Relaxed structures: NSe2O

Hydrostatic pressure was applied to NSe2O. The atoms and the lattice relaxed at each pressure.

NSe2O (P-1), relaxed in rVV10:
{"group": "P-1", "cell": {"a": 4.094, "b": 7.923, "c": 10.405, "alpha": 107.84, "beta": 90.4, "gamma": 104.49}, "sites": [["N", "2i", 0.1659, 0.2274, 0.217], ["N", "2i", 0.2327, 0.8839, 0.3949], ["O", "2i", 0.1886, 0.4402, 0.5957], ["O", "2i", 0.4623, 0.6796, 0.9861], ["Se", "2i", 0.0551, 0.1867, 0.7612], ["Se", "2i", 0.1494, 0.7327, 0.4911], ["Se", "2i", 0.3042, 0.4001, 0.1422], ["Se", "2i", 0.3076, 0.0172, 0.1393]]}

NSe2O (P-1), relaxed in HSE06+D3(BJ):
{"group": "P-1", "cell": {"a": 4.119, "b": 7.816, "c": 10.291, "alpha": 107.85, "beta": 90.74, "gamma": 104.64}, "sites": [["N", "2i", 0.1656, 0.2236, 0.2162], ["N", "2i", 0.2324, 0.8818, 0.3925], ["O", "2i", 0.1862, 0.4312, 0.5904], ["O", "2i", 0.464, 0.6774, 0.9767], ["Se", "2i", 0.0482, 0.1833, 0.7615], ["Se", "2i", 0.1477, 0.7376, 0.4895], ["Se", "2i", 0.2956, 0.0134, 0.138], ["Se", "2i", 0.3078, 0.3966, 0.1475]]}

NSe2O (P-1), at 0.5 GPa, relaxed in r2SCAN+D3(BJ):
{"group": "P-1", "cell": {"a": 4.1, "b": 7.825, "c": 10.293, "alpha": 108.76, "beta": 90.26, "gamma": 104.79}, "sites": [["N", "2i", 0.1584, 0.2276, 0.2176], ["N", "2i", 0.2308, 0.8845, 0.3928], ["O", "2i", 0.1848, 0.4373, 0.5944], ["O", "2i", 0.4657, 0.6773, 0.979], ["Se", "2i", 0.0523, 0.1835, 0.762], ["Se", "2i", 0.1498, 0.7361, 0.488], ["Se", "2i", 0.2966, 0.0175, 0.1395], ["Se", "2i", 0.3003, 0.3998, 0.1462]]}

NSe2O (P-1), at 0.5 GPa, relaxed in rVV10:
{"group": "P-1", "cell": {"a": 4.037, "b": 7.887, "c": 10.324, "alpha": 108.19, "beta": 90.29, "gamma": 104.4}, "sites": [["N", "2i", 0.1627, 0.2287, 0.2191], ["N", "2i", 0.232, 0.8847, 0.3956], ["O", "2i", 0.189, 0.4418, 0.5964], ["O", "2i", 0.461, 0.679, 0.9854], ["Se", "2i", 0.0597, 0.1879, 0.7617], ["Se", "2i", 0.1519, 0.733, 0.4923], ["Se", "2i", 0.3013, 0.402, 0.1441], ["Se", "2i", 0.3084, 0.0178, 0.1396]]}

NSe2O (P-1), at 0.5 GPa, relaxed in HSE06+D3(BJ):
{"group": "P-1", "cell": {"a": 4.057, "b": 7.761, "c": 10.201, "alpha": 108.28, "beta": 90.64, "gamma": 104.51}, "sites": [["N", "2i", 0.1624, 0.2257, 0.2179], ["N", "2i", 0.2321, 0.8827, 0.3934], ["O", "2i", 0.188, 0.4329, 0.5908], ["O", "2i", 0.4625, 0.6767, 0.9767], ["Se", "2i", 0.0532, 0.1844, 0.7619], ["Se", "2i", 0.1499, 0.7379, 0.4909], ["Se", "2i", 0.2959, 0.0139, 0.1379], ["Se", "2i", 0.3051, 0.3994, 0.1488]]}

NSe2O (P-1), at 1 GPa, relaxed in r2SCAN+D3(BJ):
{"group": "P-1", "cell": {"a": 4.047, "b": 7.786, "c": 10.218, "alpha": 109.11, "beta": 90.19, "gamma": 104.66}, "sites": [["N", "2i", 0.1557, 0.229, 0.2193], ["N", "2i", 0.2305, 0.8849, 0.3935], ["O", "2i", 0.1863, 0.4386, 0.5946], ["O", "2i", 0.4641, 0.6767, 0.9786], ["Se", "2i", 0.0566, 0.1845, 0.7625], ["Se", "2i", 0.1518, 0.7363, 0.4892], ["Se", "2i", 0.2972, 0.0179, 0.1396], ["Se", "2i", 0.298, 0.4018, 0.1477]]}

NSe2O (P-1), at 1 GPa, relaxed in rVV10:
{"group": "P-1", "cell": {"a": 3.993, "b": 7.853, "c": 10.256, "alpha": 108.48, "beta": 90.23, "gamma": 104.31}, "sites": [["N", "2i", 0.1599, 0.2299, 0.2206], ["N", "2i", 0.2319, 0.8853, 0.3961], ["O", "2i", 0.1897, 0.4427, 0.5967], ["O", "2i", 0.4595, 0.6785, 0.9849], ["Se", "2i", 0.0635, 0.1888, 0.7622], ["Se", "2i", 0.1542, 0.7335, 0.4933], ["Se", "2i", 0.2988, 0.4038, 0.1454], ["Se", "2i", 0.309, 0.0183, 0.1397]]}

NSe2O (P-1), at 1 GPa, relaxed in HSE06+D3(BJ):
{"group": "P-1", "cell": {"a": 4.007, "b": 7.717, "c": 10.126, "alpha": 108.67, "beta": 90.55, "gamma": 104.42}, "sites": [["N", "2i", 0.1593, 0.2271, 0.2195], ["N", "2i", 0.2319, 0.8834, 0.3939], ["O", "2i", 0.189, 0.4344, 0.5912], ["O", "2i", 0.4617, 0.6762, 0.9765], ["Se", "2i", 0.0576, 0.1856, 0.7625], ["Se", "2i", 0.1523, 0.7383, 0.4921], ["Se", "2i", 0.2962, 0.0142, 0.1378], ["Se", "2i", 0.3024, 0.4016, 0.1502]]}

NSe2O (P-1), at 2 GPa, relaxed in r2SCAN+D3(BJ):
{"group": "P-1", "cell": {"a": 3.964, "b": 7.717, "c": 10.099, "alpha": 109.58, "beta": 90.11, "gamma": 104.47}, "sites": [["N", "2i", 0.1519, 0.2314, 0.2216], ["N", "2i", 0.2301, 0.8859, 0.3945], ["O", "2i", 0.1888, 0.4403, 0.5947], ["O", "2i", 0.4612, 0.6757, 0.9783], ["Se", "2i", 0.0637, 0.1859, 0.7631], ["Se", "2i", 0.1555, 0.7369, 0.4913], ["Se", "2i", 0.2946, 0.4053, 0.1496], ["Se", "2i", 0.2983, 0.0185, 0.1396]]}

NSe2O (P-1), at 2 GPa, relaxed in rVV10:
{"group": "P-1", "cell": {"a": 3.923, "b": 7.79, "c": 10.145, "alpha": 108.88, "beta": 90.16, "gamma": 104.16}, "sites": [["N", "2i", 0.1557, 0.2319, 0.2227], ["N", "2i", 0.2318, 0.8864, 0.3969], ["O", "2i", 0.191, 0.4439, 0.597], ["O", "2i", 0.4568, 0.6776, 0.9844], ["Se", "2i", 0.0701, 0.1901, 0.7627], ["Se", "2i", 0.1585, 0.7343, 0.4953], ["Se", "2i", 0.2948, 0.4069, 0.1471], ["Se", "2i", 0.3099, 0.0191, 0.1399]]}

NSe2O (P-1), at 2 GPa, relaxed in HSE06+D3(BJ):
{"group": "P-1", "cell": {"a": 3.926, "b": 7.645, "c": 10.008, "alpha": 109.21, "beta": 90.44, "gamma": 104.29}, "sites": [["N", "2i", 0.1548, 0.2293, 0.2218], ["N", "2i", 0.2316, 0.8846, 0.3948], ["O", "2i", 0.1906, 0.4365, 0.5918], ["O", "2i", 0.4599, 0.6753, 0.9764], ["Se", "2i", 0.0648, 0.1874, 0.7633], ["Se", "2i", 0.1565, 0.739, 0.494], ["Se", "2i", 0.2969, 0.0146, 0.1376], ["Se", "2i", 0.2983, 0.4051, 0.1522]]}
